Crystal record: TaTi3Mo2Pt2 (I4mm)

TaTi3Mo2Pt2 was derived from Nb2MoPt (P4/mmm) by replacing Nb by Ti, then replacing 25% of the Ti by Ta in an ordered pattern.

How was it computed?
Our DFT code relaxed the cell in r2SCAN, with our DFT code's soft PAW datasets, plane waves to 500 eV, Gaussian smearing of 0.1 eV. A copy was also relaxed with the hybrid HSE06 (our DFT code) and PBEsol (our DFT code).

Computing times, on virtual CPUs of a shared AMD EPYC server
Method | k-points | One run
r2SCAN (our DFT code) | 8×8×8 | 93 s on 1 CPU
r2SCAN (GPAW) | 8×8×8 | not given
PBEsol (our DFT code) | 8×8×8 | 55 s on 1 CPU
OFR2 (VASP) | 8×8×8 | not given
r2SCAN+SOC (our DFT code) | 8×8×8 | 2.2 min on 2 CPUs
HSE06 (our DFT code) | 7×7×7 | 68 s on 8 CPUs
HSEsol (our DFT code) | 7×7×7 | 73 s on 6 CPUs
One run is the wall time to compute the 8-atom cell from scratch, at fixed geometry with those k-points, plus any analysis of its bands, orbitals and charges, which differs between methods.

HSE06 tends to make a metal's bands too wide and its moments too large, so a GGA is often nearer to measurement. The density of states is a broadened average over interpolated bands, and can be 20% or more from the value at the Fermi level itself.

Where are the atoms?
The crystal is tetragonal (I4mm). Its primitive cell in JSON:
{"lattice_angstrom": [[-3.2026, 3.2026, 0.0], [-3.2026, -3.2026, 0.0], [3.2026, 0.0, 6.1945]], "species": ["Ta", "Ti", "Ti", "Ti", "Mo", "Mo", "Pt", "Pt"], "fractional": [[0.1206, 0.1206, 0.2412], [0.6202, 0.6202, 0.2404], [0.3797, 0.3797, 0.7595], [0.8785, 0.8785, 0.757], [0.9995, 0.4995, 0.9989], [0.4995, 0.9995, 0.9989], [0.251, 0.751, 0.502], [0.751, 0.251, 0.502]]}

What does the calculation predict?
Property | Method and value
Formation energy (eV/atom) | r2SCAN gives −0.613, HSE06 gives −0.648, PBEsol gives −0.573
Volume per atom (Å³) | r2SCAN gives 15.88, HSE06 gives 15.78, PBEsol gives 15.55
Bulk modulus (GPa) | PBEsol gives 214
Density of states within 0.4 eV of E_F (states/eV per atom) | r2SCAN gives 0.63, HSE06 gives 0.45, PBEsol gives 0.68

It has no band gap in r2SCAN, and the states at the Fermi level are mainly Ti d and Mo d. It has none in HSE06 or HSEsol either.

What is known of its stability?
At 0 K, PBEsol finds no imaginary vibration at the zone centre. Its r2SCAN energy of mixing from Ti2MoPt and Ta2MoPt in the P4/mmm structure is −18 meV/atom.